Relaxed structures: Na4TiO4

One point defect at a time was put into Na4TiO4: O vacancy (site 2 of 4); O vacancy (site 4 of 4); H interstitial. The perfect cell has 36 atoms. Its lattice was held, and the atoms relaxed.

Na4TiO4 (P-1), relaxed in r2SCAN (our DFT code):
{"group": "P-1", "cell": {"a": 5.728, "b": 5.74, "c": 8.65, "alpha": 81.75, "beta": 71.49, "gamma": 68.33}, "sites": [["Na", "2i", 0.0207, 0.266, 0.4351], ["Na", "2i", 0.1099, 0.7265, 0.1845], ["Na", "2i", 0.2583, 0.2424, 0.0114], ["Na", "2i", 0.4444, 0.2428, 0.6013], ["O", "2i", 0.1357, 0.526, 0.8046], ["O", "2i", 0.2055, 0.9759, 0.6232], ["O", "2i", 0.3336, 0.4719, 0.3643], ["O", "2i", 0.3502, 0.842, 0.9374], ["Ti", "2i", 0.342, 0.72, 0.758]]}

Na4TiO4 (P-1), relaxed in r2SCAN+D3(BJ) (our DFT code):
{"group": "P-1", "cell": {"a": 5.693, "b": 5.701, "c": 8.586, "alpha": 81.53, "beta": 71.5, "gamma": 68.25}, "sites": [["Na", "2i", 0.0213, 0.2668, 0.4344], ["Na", "2i", 0.1083, 0.729, 0.1845], ["Na", "2i", 0.2581, 0.243, 0.0124], ["Na", "2i", 0.4462, 0.2409, 0.6028], ["O", "2i", 0.1346, 0.5249, 0.8048], ["O", "2i", 0.2052, 0.9767, 0.6217], ["O", "2i", 0.3324, 0.4739, 0.3647], ["O", "2i", 0.3496, 0.8437, 0.9377], ["Ti", "2i", 0.3422, 0.7195, 0.7578]]}

Na4TiO4 (P-1), relaxed in LDA (CP2K):
{"group": "P-1", "cell": {"a": 5.627, "b": 5.633, "c": 8.485, "alpha": 81.38, "beta": 71.6, "gamma": 68.25}, "sites": [["Na", "2i", 0.0199, 0.268, 0.4348], ["Na", "2i", 0.1056, 0.7312, 0.1835], ["Na", "2i", 0.2575, 0.2455, 0.0146], ["Na", "2i", 0.4468, 0.2389, 0.6042], ["O", "2i", 0.1346, 0.5234, 0.8048], ["O", "2i", 0.2054, 0.9773, 0.62], ["O", "2i", 0.3302, 0.4748, 0.3645], ["O", "2i", 0.3476, 0.8471, 0.9376], ["Ti", "2i", 0.3428, 0.7193, 0.7572]]}

A neutral O vacancy (site 2 of 4) in Na4TiO4 (P-1), 36-atom cell, relaxed in r2SCAN (our DFT code):
35
Lattice="-3.605 5.3361 -0.0045 2.982 -0.2527 -8.1979 -7.8505 -5.3292 0.0034" pbc="T T T"
Na -6.458 1.049 -8.117
Na -0.73 1.037 -8.11
O -4.254 0.628 -7.716
O 1.457 0.599 -7.639
Na -7.911 -1.66 -6.661
Na -2.184 -1.673 -6.691
O -4.113 -3.003 -6.596
O -1.984 2.327 -6.619
Ti -5.574 -4.025 -6.19
Ti -3.454 1.303 -6.243
O -6.686 -2.975 -5.175
O -4.568 2.346 -5.232
O -8.548 -0.022 -5.104
O -2.842 -0.032 -5.141
Na -2.565 3.874 -4.977
Na -4.722 -1.44 -4.929
Na -0.891 1.323 -4.702
Na -6.594 1.269 -4.648
Na -1.925 -1.57 -3.586
Na -7.604 -1.509 -3.544
Na -3.757 1.192 -3.296
Na -5.821 -4.117 -3.24
O -5.629 -0.207 -3.094
O -3.928 -2.61 -2.988
O -1.78 2.737 -3.018
Ti -5.029 -1.538 -1.983
Ti -2.845 3.677 -1.892
O -6.499 -2.549 -1.593
O -4.392 2.784 -1.637
Na -6.293 1.421 -1.53
Na -0.566 1.437 -1.443
O -9.935 -0.876 -0.463
O -4.238 -0.851 -0.509
Na -7.726 -1.272 -0.077
Na -2.026 -1.275 -0.117

A neutral O vacancy (site 2 of 4) in Na4TiO4 (P-1), 36-atom cell, relaxed in PBEsol (our DFT code):
35
Lattice="-3.6088 5.3449 -0.0078 2.9799 -0.2517 -8.2127 -7.8521 -5.3334 0.0016" pbc="T T T"
Na -0.732 1.038 -8.122
Na -6.459 1.063 -8.135
O -4.259 0.63 -7.727
O 1.457 0.598 -7.647
Na -7.913 -1.653 -6.684
Na -2.182 -1.668 -6.708
O -4.12 -3.005 -6.611
O -1.994 2.332 -6.636
Ti -3.461 1.308 -6.257
Ti -5.577 -4.028 -6.202
O -6.691 -2.977 -5.193
O -2.847 -0.026 -5.156
O -4.577 2.349 -5.249
O -8.555 -0.014 -5.12
Na -2.577 3.888 -4.993
Na -4.725 -1.441 -4.939
Na -6.599 1.273 -4.662
Na -0.892 1.323 -4.722
Na -1.925 -1.557 -3.589
Na -7.607 -1.505 -3.55
Na -3.761 1.193 -3.305
Na -5.826 -4.121 -3.248
O -5.633 -0.206 -3.097
O -3.926 -2.606 -2.989
O -1.782 2.744 -3.017
Ti -5.031 -1.537 -1.988
Ti -2.844 3.68 -1.897
O -6.498 -2.55 -1.598
O -4.389 2.798 -1.639
Na -6.305 1.422 -1.53
Na -0.57 1.422 -1.443
O -9.943 -0.866 -0.482
O -4.243 -0.849 -0.516
Na -7.73 -1.274 -0.082
Na -2.033 -1.276 -0.114

A neutral O vacancy (site 2 of 4) in Na4TiO4 (P-1), 36-atom cell, relaxed in r2SCAN+D3(BJ) (our DFT code):
35
Lattice="-3.5801 5.2952 0.0071 2.9667 -0.2651 -8.1383 -7.8064 -5.2951 -0.0043" pbc="T T T"
Na -6.411 1.031 -8.042
Na -0.721 1.017 -8.043
O -4.225 0.595 -7.655
O 1.449 0.576 -7.587
O -4.081 -2.988 -6.553
Na -7.866 -1.655 -6.615
Na -2.172 -1.66 -6.643
O -1.96 2.302 -6.567
Ti -3.427 1.282 -6.189
Ti -5.54 -4.008 -6.149
O -4.537 2.328 -5.183
O -6.648 -2.96 -5.136
O -8.492 -0.041 -5.054
O -2.814 -0.046 -5.085
Na -4.7 -1.433 -4.906
Na -2.557 3.843 -4.94
Na -0.875 1.295 -4.656
Na -6.549 1.252 -4.613
Na -1.913 -1.568 -3.555
Na -7.56 -1.514 -3.516
Na -3.723 1.165 -3.254
Na -5.783 -4.113 -3.209
O -5.598 -0.212 -3.082
O -3.903 -2.611 -2.973
O -1.765 2.701 -2.993
Ti -5 -1.538 -1.972
Ti -2.829 3.647 -1.876
O -6.47 -2.544 -1.585
O -4.372 2.752 -1.618
Na -6.251 1.39 -1.513
Na -0.556 1.408 -1.434
O -9.881 -0.854 -0.463
O -4.213 -0.84 -0.504
Na -7.688 -1.271 -0.087
Na -2.018 -1.269 -0.126

A neutral O vacancy (site 2 of 4) in Na4TiO4 (P-1), 36-atom cell, relaxed in LDA (CP2K):
35
Lattice="-3.5387 5.232 0.0196 2.9394 -0.2765 -8.05 -7.7149 -5.2311 -0.0066" pbc="T T T"
Na -6.314 1.032 -7.921
Na -0.71 0.994 -7.931
O -4.163 0.559 -7.565
O 1.436 0.53 -7.491
Na -7.764 -1.616 -6.554
Na -2.162 -1.636 -6.57
O -4.029 -2.95 -6.486
O -1.926 2.273 -6.489
Ti -5.472 -3.967 -6.076
Ti -3.385 1.261 -6.111
O -6.572 -2.919 -5.079
O -4.495 2.297 -5.122
O -2.777 -0.054 -5.014
O -8.38 -0.047 -4.973
Na -4.65 -1.417 -4.858
Na -2.522 3.804 -4.892
Na -0.852 1.28 -4.623
Na -6.475 1.246 -4.54
Na -1.881 -1.555 -3.511
Na -7.47 -1.514 -3.468
Na -5.698 -4.085 -3.152
Na -3.675 1.13 -3.21
O -5.536 -0.211 -3.054
O -1.729 2.642 -2.954
O -3.844 -2.587 -2.937
Ti -4.941 -1.525 -1.953
Ti -2.784 3.578 -1.85
O -6.398 -2.528 -1.569
O -4.325 2.712 -1.592
Na -6.17 1.351 -1.478
Na -0.525 1.335 -1.401
O -9.774 -0.788 -0.485
O -4.175 -0.819 -0.492
Na -7.603 -1.263 -0.109
Na -2.01 -1.273 -0.127

A neutral O vacancy (site 4 of 4) in Na4TiO4 (P-1), 36-atom cell, relaxed in r2SCAN (our DFT code):
35
Lattice="-3.605 5.3361 -0.0045 2.982 -0.2527 -8.1979 -7.8505 -5.3292 0.0034" pbc="T T T"
Na -0.712 1.039 -8.087
Na -6.42 1.104 -8.115
O -4.242 0.613 -7.683
O 1.474 0.565 -7.646
Na -2.192 -1.654 -6.682
O -4.102 -3.005 -6.597
Na -7.937 -1.672 -6.639
O -1.983 2.323 -6.589
Ti -5.567 -4.029 -6.2
Ti -3.448 1.305 -6.21
O -6.683 -2.98 -5.19
O -4.564 2.365 -5.215
O -8.562 -0.018 -5.094
O -2.838 -0.028 -5.108
Na -2.597 3.915 -4.982
Na -4.725 -1.443 -4.938
Na -6.597 1.275 -4.639
Na -0.863 1.28 -4.644
Na -1.902 -1.529 -3.589
Na -7.606 -1.504 -3.534
Na -3.771 1.172 -3.281
Na -5.865 -4.136 -3.245
O -5.621 -0.211 -3.096
O 0.082 -0.22 -3.083
O -3.893 -2.595 -2.988
O -1.802 2.711 -3.018
Ti -2.94 3.739 -2.084
Ti -5.013 -1.542 -1.99
O -6.476 -2.558 -1.605
O -4.355 2.752 -1.583
Na -6.298 1.399 -1.521
Na -0.568 1.435 -1.482
O -4.229 -0.853 -0.508
Na -7.713 -1.282 -0.105
Na -2.032 -1.308 -0.09

A neutral O vacancy (site 4 of 4) in Na4TiO4 (P-1), 36-atom cell, relaxed in PBEsol (our DFT code):
35
Lattice="-3.6088 5.3449 -0.0078 2.9799 -0.2517 -8.2127 -7.8521 -5.3334 0.0016" pbc="T T T"
Na -0.713 1.042 -8.099
Na -6.43 1.104 -8.137
O -4.248 0.616 -7.695
O 1.473 0.566 -7.656
Na -7.933 -1.664 -6.671
Na -2.191 -1.653 -6.704
O -4.109 -3.007 -6.611
O -1.992 2.327 -6.607
Ti -5.571 -4.03 -6.213
Ti -3.454 1.309 -6.224
O -6.69 -2.985 -5.206
O -4.57 2.368 -5.231
O -8.57 -0.011 -5.112
O -2.84 -0.022 -5.123
Na -2.6 3.923 -5
Na -4.728 -1.443 -4.95
Na -6.602 1.276 -4.657
Na -0.866 1.285 -4.66
Na -1.908 -1.527 -3.599
Na -7.608 -1.493 -3.54
Na -5.867 -4.135 -3.255
Na -3.777 1.173 -3.292
O -5.623 -0.211 -3.101
O 0.08 -0.224 -3.081
O -3.891 -2.591 -2.988
O -1.805 2.725 -3.017
Ti -2.947 3.747 -2.091
Ti -5.014 -1.54 -1.995
O -6.475 -2.557 -1.609
O -4.351 2.762 -1.585
Na -6.309 1.398 -1.518
Na -0.574 1.438 -1.473
O -4.231 -0.849 -0.517
Na -7.725 -1.282 -0.108
Na -2.037 -1.308 -0.09

A neutral O vacancy (site 4 of 4) in Na4TiO4 (P-1), 36-atom cell, relaxed in r2SCAN+D3(BJ) (our DFT code):
35
Lattice="-3.5801 5.2952 0.0071 2.9667 -0.2651 -8.1383 -7.8064 -5.2951 -0.0043" pbc="T T T"
Na -0.697 1.018 -8.013
Na -6.386 1.065 -8.048
O 1.474 0.532 -7.595
O -4.222 0.581 -7.622
O -4.069 -2.993 -6.556
Na -7.891 -1.66 -6.604
Na -2.183 -1.646 -6.638
O -1.961 2.297 -6.538
Ti -5.533 -4.012 -6.161
Ti -3.426 1.284 -6.157
O -6.646 -2.961 -5.157
O -4.533 2.347 -5.164
O -2.814 -0.043 -5.056
O -8.505 -0.036 -5.043
Na -4.704 -1.435 -4.914
Na -2.587 3.884 -4.945
Na -6.55 1.259 -4.604
Na -0.853 1.265 -4.611
Na -1.889 -1.529 -3.553
Na -7.562 -1.507 -3.508
Na -5.823 -4.121 -3.22
Na -3.734 1.148 -3.238
O -5.59 -0.216 -3.084
O 0.083 -0.216 -3.064
O -3.868 -2.595 -2.969
O -1.784 2.678 -2.991
Ti -2.914 3.707 -2.052
Ti -4.984 -1.54 -1.977
O -6.448 -2.552 -1.595
O -4.33 2.723 -1.559
Na -6.251 1.368 -1.499
Na -0.562 1.412 -1.471
O -4.204 -0.837 -0.503
Na -7.686 -1.282 -0.116
Na -2.026 -1.306 -0.101

A neutral O vacancy (site 4 of 4) in Na4TiO4 (P-1), 36-atom cell, relaxed in LDA (CP2K):
35
Lattice="-3.5387 5.232 0.0196 2.9394 -0.2765 -8.05 -7.7149 -5.2311 -0.0066" pbc="T T T"
Na -0.679 0.988 -7.887
Na -6.293 1.066 -7.949
O 1.467 0.48 -7.507
O -4.16 0.562 -7.535
Na -7.791 -1.639 -6.555
Na -2.165 -1.638 -6.566
O -4.012 -2.96 -6.486
O -1.928 2.269 -6.454
Ti -5.462 -3.977 -6.094
Ti -3.379 1.263 -6.076
O -6.574 -2.938 -5.101
O -4.482 2.319 -5.094
O -2.772 -0.055 -4.986
O -8.393 -0.044 -4.967
Na -4.655 -1.427 -4.869
Na -2.551 3.855 -4.895
Na -6.473 1.245 -4.541
Na -0.846 1.252 -4.547
Na -7.464 -1.503 -3.473
Na -1.866 -1.532 -3.509
Na -5.739 -4.078 -3.183
Na -3.679 1.124 -3.2
O -5.517 -0.218 -3.066
O 0.082 -0.206 -3.022
O -3.807 -2.581 -2.927
O -1.755 2.647 -2.95
Ti -4.924 -1.526 -1.959
Ti -2.88 3.658 -2.019
O -6.381 -2.524 -1.586
Na -6.158 1.312 -1.47
O -4.276 2.675 -1.526
Na -0.557 1.401 -1.437
O -4.175 -0.81 -0.491
Na -7.6 -1.263 -0.119
Na -2.032 -1.314 -0.119

A neutral H interstitial in Na4TiO4 (P-1), 36-atom cell, relaxed in r2SCAN (our DFT code):
37
Lattice="-3.605 5.3361 -0.0045 2.982 -0.2527 -8.1979 -7.8505 -5.3292 0.0034" pbc="T T T"
H 2.873 -0.156 -8.151
Na -6.468 1.146 -8.081
Na -0.829 1.056 -8.095
O 2.03 0.297 -7.859
O -4.29 0.653 -7.685
Na -7.963 -1.695 -6.581
Na -2.216 -1.591 -6.648
O -2.038 2.341 -6.563
O -4.156 -2.958 -6.545
Ti -5.556 -4.021 -6.154
Ti -3.516 1.328 -6.189
O -6.683 -2.971 -5.173
O -4.631 2.381 -5.192
O -8.579 0.018 -5.052
O -2.919 0 -5.08
Na -4.765 -1.403 -4.903
Na -2.681 3.924 -4.924
Na -0.91 1.269 -4.68
Na -6.615 1.318 -4.592
Na -1.947 -1.49 -3.551
Na -7.64 -1.486 -3.54
Na -3.808 1.221 -3.256
Na -5.911 -4.123 -3.218
O -5.683 -0.192 -3.078
O 0.018 -0.188 -3.071
O -3.966 -2.584 -2.956
O -1.85 2.816 -2.997
Ti -5.078 -1.517 -1.97
Ti -2.983 3.823 -1.976
Na -0.596 1.528 -1.679
O -6.555 -2.522 -1.583
O -4.423 2.769 -1.608
Na -6.347 1.413 -1.522
O -10.095 -0.776 -0.457
O -4.282 -0.817 -0.502
Na -2.144 -1.394 -0.088
Na -7.837 -1.236 -0.066

A neutral H interstitial in Na4TiO4 (P-1), 36-atom cell, relaxed in PBEsol (our DFT code):
37
Lattice="-3.6088 5.3449 -0.0078 2.9799 -0.2517 -8.2127 -7.8521 -5.3334 0.0016" pbc="T T T"
H 2.857 -0.166 -8.159
Na -2.847 -4.171 -8.093
Na -0.811 1.06 -8.126
O 1.997 0.309 -7.844
O -4.292 0.648 -7.695
Na -2.211 -1.58 -6.669
Na -7.965 -1.699 -6.597
O -2.034 2.336 -6.581
O -4.144 -2.96 -6.546
Ti -5.527 -4.035 -6.177
Ti -3.515 1.33 -6.207
O -6.706 -3.025 -5.233
O -4.624 2.39 -5.214
O -8.553 0.023 -5.071
O -2.919 0.007 -5.094
Na -4.767 -1.397 -4.915
Na -2.679 3.926 -4.93
Na -0.922 1.264 -4.69
Na -6.599 1.321 -4.6
Na -1.957 -1.488 -3.558
Na -7.637 -1.482 -3.54
Na -3.805 1.225 -3.262
Na -5.909 -4.13 -3.227
O -5.679 -0.195 -3.086
O 0.005 -0.19 -3.088
O -3.973 -2.589 -2.963
O -1.839 2.852 -2.974
Ti -5.077 -1.517 -1.974
Ti -3.004 3.846 -1.98
Na -0.603 1.523 -1.674
O -6.558 -2.515 -1.586
O -4.43 2.778 -1.626
Na -6.357 1.406 -1.522
O -4.278 -0.817 -0.508
O -10.189 -0.711 -0.447
Na -2.146 -1.408 -0.094
Na -7.872 -1.228 -0.074

A neutral H interstitial in Na4TiO4 (P-1), 36-atom cell, relaxed in r2SCAN+D3(BJ) (our DFT code):
37
Lattice="-3.5801 5.2952 0.0071 2.9667 -0.2651 -8.1383 -7.8064 -5.2951 -0.0043" pbc="T T T"
H 2.851 -0.178 -8.099
Na -0.78 1.035 -8.017
Na -6.43 1.114 -8.009
O 2.006 0.273 -7.808
O -4.266 0.628 -7.629
Na -2.205 -1.588 -6.604
O -4.132 -2.947 -6.511
Na -7.913 -1.691 -6.528
O -2.013 2.314 -6.512
Ti -5.538 -4.001 -6.115
Ti -3.49 1.306 -6.141
O -6.645 -2.945 -5.121
O -4.601 2.358 -5.144
O -8.534 -0.003 -5.005
O -2.894 -0.019 -5.032
Na -4.742 -1.403 -4.875
Na -2.669 3.893 -4.889
Na -6.578 1.299 -4.563
Na -0.901 1.259 -4.642
Na -7.596 -1.486 -3.511
Na -1.934 -1.492 -3.523
Na -5.871 -4.108 -3.189
Na -3.777 1.197 -3.221
O -5.652 -0.196 -3.065
O 0.013 -0.188 -3.054
O -1.836 2.781 -2.978
O -3.937 -2.582 -2.938
Ti -5.046 -1.514 -1.956
Ti -2.961 3.785 -1.953
Na -0.591 1.512 -1.666
O -6.522 -2.515 -1.568
O -4.396 2.733 -1.584
Na -6.294 1.385 -1.501
O -4.254 -0.798 -0.498
O -10.027 -0.776 -0.446
Na -2.135 -1.393 -0.096
Na -7.789 -1.231 -0.07

A neutral H interstitial in Na4TiO4 (P-1), 36-atom cell, relaxed in LDA (CP2K):
37
Lattice="-3.5387 5.232 0.0196 2.9394 -0.2765 -8.05 -7.7149 -5.2311 -0.0066" pbc="T T T"
H -4.808 -5.465 -8.026
Na -2.787 -4.105 -7.927
Na -0.771 1.011 -7.921
O 2.023 0.234 -7.694
O -4.206 0.589 -7.537
Na -2.187 -1.566 -6.534
O -4.057 -2.912 -6.424
Na -7.82 -1.671 -6.432
O -1.97 2.276 -6.43
Ti -5.439 -3.979 -6.064
Ti -3.443 1.282 -6.063
O -6.584 -2.958 -5.097
O -4.54 2.34 -5.08
O -2.855 -0.028 -4.96
O -8.402 -0.015 -4.927
Na -4.699 -1.392 -4.827
Na -2.621 3.841 -4.823
Na -0.895 1.243 -4.58
Na -6.482 1.288 -4.498
Na -7.501 -1.483 -3.457
Na -1.922 -1.483 -3.49
Na -5.801 -4.067 -3.156
Na -3.723 1.173 -3.172
O -5.579 -0.193 -3.038
O 0.004 -0.19 -3.048
O -3.892 -2.566 -2.911
O -1.801 2.752 -2.928
Ti -4.987 -1.499 -1.935
Ti -2.94 3.744 -1.929
O -6.462 -2.484 -1.556
Na -0.59 1.472 -1.637
O -4.36 2.693 -1.575
Na -6.228 1.352 -1.474
O -4.2 -0.793 -0.481
O -9.994 -0.693 -0.421
Na -2.104 -1.386 -0.103
Na -7.744 -1.218 -0.077
